Relaxed structures: NbNi3

In NbNi3, every Ni atom was replaced by Co, Ru or Rh. Each began in the structure of NbNi3, and the atoms and the lattice relaxed within its symmetry.

NbNi3 (Pm-3m), spin-polarized, relaxed in r2SCAN (our DFT code):
{"group": "Pm-3m", "cell": {"a": 3.651}, "sites": [["Nb", "1a", 0, 0, 0], ["Ni", "3c", 0, 0.5, 0.5]]}

NbNi3 (Pm-3m), spin-polarized, relaxed in PBEsol (our DFT code):
{"group": "Pm-3m", "cell": {"a": 3.635}, "sites": [["Nb", "1a", 0, 0, 0], ["Ni", "3c", 0, 0.5, 0.5]]}

NbNi3 (Pm-3m), spin-polarized, relaxed in LDA (VASP):
{"group": "Pm-3m", "cell": {"a": 3.612}, "sites": [["Nb", "1a", 0, 0, 0], ["Ni", "3c", 0, 0.5, 0.5]]}

NbNi3 (Pm-3m), spin-polarized, relaxed in MS1 (VASP):
{"group": "Pm-3m", "cell": {"a": 3.637}, "sites": [["Nb", "1a", 0, 0, 0], ["Ni", "3c", 0, 0.5, 0.5]]}

NbNi3 (Pm-3m), spin-polarized, relaxed in MS2 (VASP):
{"group": "Pm-3m", "cell": {"a": 3.645}, "sites": [["Nb", "1a", 0, 0, 0], ["Ni", "3c", 0, 0.5, 0.5]]}

NbNi3 (Pm-3m), spin-polarized, relaxed in HSE06 (our DFT code):
{"group": "Pm-3m", "cell": {"a": 3.642}, "sites": [["Nb", "1a", 0, 0, 0], ["Ni", "3c", 0, 0.5, 0.5]]}

NbCo3 (Pm-3m), relaxed in MS1 (VASP):
{"group": "Pm-3m", "cell": {"a": 3.593}, "sites": [["Co", "3c", 0, 0.5, 0.5], ["Nb", "1a", 0, 0, 0]]}

NbCo3 (Pm-3m), relaxed in MS2 (VASP):
{"group": "Pm-3m", "cell": {"a": 3.604}, "sites": [["Co", "3c", 0, 0.5, 0.5], ["Nb", "1a", 0, 0, 0]]}

NbRu3 (Pm-3m), relaxed in MS1 (VASP):
{"group": "Pm-3m", "cell": {"a": 3.864}, "sites": [["Nb", "1a", 0, 0, 0], ["Ru", "3c", 0, 0.5, 0.5]]}

NbRu3 (Pm-3m), relaxed in MS2 (VASP):
{"group": "Pm-3m", "cell": {"a": 3.861}, "sites": [["Nb", "1a", 0, 0, 0], ["Ru", "3c", 0, 0.5, 0.5]]}

NbRh3 (Pm-3m), relaxed in MS2 (VASP):
{"group": "Pm-3m", "cell": {"a": 3.858}, "sites": [["Nb", "1a", 0, 0, 0], ["Rh", "3c", 0, 0.5, 0.5]]}

NbRu3 (Pm-3m), held on the lattice of NbNi3, relaxed in r2SCAN (our DFT code):
{"group": "Pm-3m", "cell": {"a": 3.651}, "sites": [["Nb", "1a", 0, 0, 0], ["Ru", "3c", 0, 0.5, 0.5]]}

NbRu3 (Pm-3m), held on the lattice of NbNi3, relaxed in PBEsol (our DFT code):
{"group": "Pm-3m", "cell": {"a": 3.635}, "sites": [["Nb", "1a", 0, 0, 0], ["Ru", "3c", 0, 0.5, 0.5]]}

NbRu3 (Pm-3m), held on the lattice of NbNi3, relaxed in MS1 (VASP):
{"group": "Pm-3m", "cell": {"a": 3.637}, "sites": [["Nb", "1a", 0, 0, 0], ["Ru", "3c", 0, 0.5, 0.5]]}

NbRu3 (Pm-3m), held on the lattice of NbNi3, relaxed in MS2 (VASP):
{"group": "Pm-3m", "cell": {"a": 3.645}, "sites": [["Nb", "1a", 0, 0, 0], ["Ru", "3c", 0, 0.5, 0.5]]}

NbRu3 (Pm-3m), held on the lattice of NbNi3, relaxed in HSE06 (our DFT code):
{"group": "Pm-3m", "cell": {"a": 3.643}, "sites": [["Nb", "1a", 0, 0, 0], ["Ru", "3c", 0, 0.5, 0.5]]}
